CaNi2Pd2Ga6 (Amm2)

This crystal was modelled from CaPd4Ga6 (P-6m2) by replacing 50% of the Pd by Ni in an ordered pattern.

Method
We optimised the atoms and lattice with plane-wave r2SCAN in our DFT code, keeping the symmetry. For comparison we relaxed it with the hybrid HSE06 (our DFT code), the machine-learned potential PET-OMat-S and the hybrid HISS (our DFT code).

Computing times, on virtual CPUs of a shared AMD EPYC server
Method | k-points | One run
r2SCAN (our DFT code) | 5×5×8 | 2 min on 1 CPU
r2SCAN+rVV10 (VASP) | 5×5×8 | not given
OFR2 (VASP) | 5×5×8 | not given
HSE06 (our DFT code) | 5×5×8 | 98 s on 8 CPUs
HISS (our DFT code) | 5×5×8 | 98 s on 8 CPUs
PET-OMat-S | n/a | under 1 s on 1 CPU
One run is the wall time to compute the 11-atom cell from scratch, at fixed geometry with those k-points, plus any analysis of its bands, orbitals and charges, which differs between methods.

r2SCAN: This metal's shear constants change too much with the k-mesh or smearing to give. The properties listed below are for a state with no moment on Ni. HSE06 tends to make a metal's bands too wide and its moments too large, so a GGA is often nearer to measurement. HISS tends to make a metal's bands too wide and its moments too large, so a GGA is often nearer to measurement. HISS is a doubly range-separated hybrid on PBE, with exact exchange only at middle range. The density of states is a broadened average over interpolated bands, and can be 20% or more from the value at the Fermi level itself.

Structure
The crystal is orthorhombic (Amm2). Its primitive cell in POSCAR format:
CaNi2Pd2Ga6
1.0
7.1657 0.015 0
-3.5698 6.1831 0
0 0 3.9058
Ca Ga Ni Pd
1 6 2 2
Direct
0.0032 0.0016 0
0.5126 0.4504 0
0.9516 0.4758 0
0.5126 0.0622 0
0.2104 0.8093 0.5
0.592 0.796 0.5
0.2104 0.4011 0.5
0.338 0.669 0
0.4149 0.2074 0.5
0.7939 0.2026 0.5
0.7939 0.5913 0.5

Stability
At 0 K, PBEsol in our DFT code finds no imaginary vibration at the zone centre. Its r2SCAN energy of mixing from CaPd4Ga6 and CaNi4Ga6 in the P-6m2 structure is −6 meV/atom.

Properties
Property | r2SCAN | HSE06 | PET-OMat-S | HISS
Formation energy (eV/atom) | −0.510 | −0.576 | −0.501 | n/a
Volume per atom (Å³) | 15.75 | 15.90 | 16.34 | 15.69
Bulk modulus (GPa) | 115 | n/a | 99 | n/a
Density of states within 0.4 eV of E_F (states/eV per atom) | 0.36 | 0.30 | n/a | 0.28

It has no band gap in r2SCAN. It has none in HSE06 or HISS either.